GdHgAsO (P4/nmm)

This crystal was derived from GdZnAsO (P4/nmm) by replacing Zn by Hg.

Method
We optimised the atoms and lattice with plane-wave PBEsol in VASP, keeping the symmetry. We then ran the hybrid HSE06 (VASP) and LDA+U+SOC (VASP; U = 6 eV on Gd f) on the result.

Computing times, on virtual CPUs of a shared Intel Xeon server
Method | k-points | One run
PBEsol (VASP) | 6×6×3 | 2.9 min on 12 CPUs
LDA+U+SOC (VASP) | 6×6×3 | 31 min on 4 CPUs
r2SCAN (VASP) | 6×6×3 | 6.5 min on 16 CPUs
v2-sregTM (VASP) | 6×6×3 | 25 min on 2 CPUs
LC-ωPBE (VASP) | 3×3×2 | 6.5 min on 16 CPUs
HSE06 (VASP) | 3×3×2 | 5.4 min on 16 CPUs
One run is the wall time to compute the 8-atom cell from scratch, at fixed geometry with those k-points, plus any analysis of its bands, orbitals and charges, which differs between methods.

A machine-learned potential finds that this structure, once disturbed, distorts and gains at least 44 meV per atom. PBEsol: Without U the 4f levels lie too near the Fermi level. HSE06: An open 4f shell can settle in one of several states. LDA+U+SOC: An open 4f shell can settle in one of several states; the spins' axis needn't be the easy one; the orbital moments and any gap depend on which of an open shell's states the run finds, which needn't be the lowest. The spins were started parallel, and another order may lie lower.

Properties
Method | Band gap (eV) | Formation energy (eV/atom) | Spin moment per atom (μB) | Volume per atom (Å³)
PBEsol | 0.28 | −1.633 | 1.75 | 18.84
HSE06 | 1.11 | n/a | 1.75 | n/a
LDA+U+SOC | 0.15 | n/a | 1.74 | n/a

The PBEsol gap is so narrow that the bands may be crossed or inverted. LC-ωPBE typically makes a semiconductor's gap 4.5 eV too wide. The hybrid LC-ωPBE in the program VASP disagrees on the band gap, giving 5.74 eV.

Stability
At 0 K, the machine-learned potential MACE-MPA-0 finds a vibration that is very soft or unstable.

Structure
The crystal is tetragonal, P4/nmm (No. 129, origin choice 1), with a = 4.102 Å, c = 8.955 Å. Its sites are O 2b (0, 0, 1/2); Hg 2a (0, 0, 0); As 2c (0, 1/2, 0.212); Gd 2c (1/2, 0, 0.382). Gd has 4 O at 2.31 Å.